Computed properties of CdSnSbCl (Amm2)

CdSnSbCl was modelled from PbSnPF (Amm2; itself made from PbS by substitution) by replacing P by Sb, then replacing F by Cl, then replacing Pb by Cd.

How was it computed?
PBEsol: plane-wave DFT (VASP), gave the structure
PET-OMAD-S: machine-learned potential, relaxed for itself

Computing times, on virtual CPUs of a shared server
Method | k-points | One run
PBEsol (VASP) | 10×8×8 | 2.3 min on 1 CPU
TPSS (VASP) | 10×8×8 | 9.3 min on 1 CPU
PET-OMAD-S | n/a | under 1 s on 1 CPU
One run is the wall time to compute the 4-atom cell from scratch, at fixed geometry with those k-points, plus any analysis of its bands, orbitals and charges, which differs between methods.

A machine-learned potential finds that this structure, once disturbed, distorts and gains at least 58 meV per atom. The density of states is a broadened average over interpolated bands, and can be 20% or more from the value at the Fermi level itself. The Fermi velocity is from interpolated bands, which at times puts it 10 to 20% too low.

Where are the atoms?
data_CdSnSbCl
_symmetry_space_group_name_H-M 'Amm2'
_symmetry_Int_Tables_number 38
_cell_length_a 3.493
_cell_length_b 4.784
_cell_length_c 12.123
_cell_angle_alpha 90
_cell_angle_beta 90
_cell_angle_gamma 90
loop_
_atom_site_label
_atom_site_fract_x
_atom_site_fract_y
_atom_site_fract_z
Cl1 0 0 0.6416
Sb1 0.5 0 0.3555
Sn1 0.5 0 0.1134
Cd1 0 0 0.8895

What does the calculation predict?
Formation energy (eV/atom): PBEsol gives −0.255, PET-OMAD-S gives −0.255
Volume per atom (Å³): PBEsol gives 25.32, PET-OMAD-S gives 25.44
Density of states at E_F (states/eV per atom): PBEsol gives 0.30
Mean Fermi velocity (10⁵ m/s): PBEsol gives 7.4

It has no band gap in PBEsol, and the states at the Fermi level are mainly Sb p and Sn p.

What is known of its stability?
At 0 K, PET-OMAD-S finds a vibration that is very soft or unstable.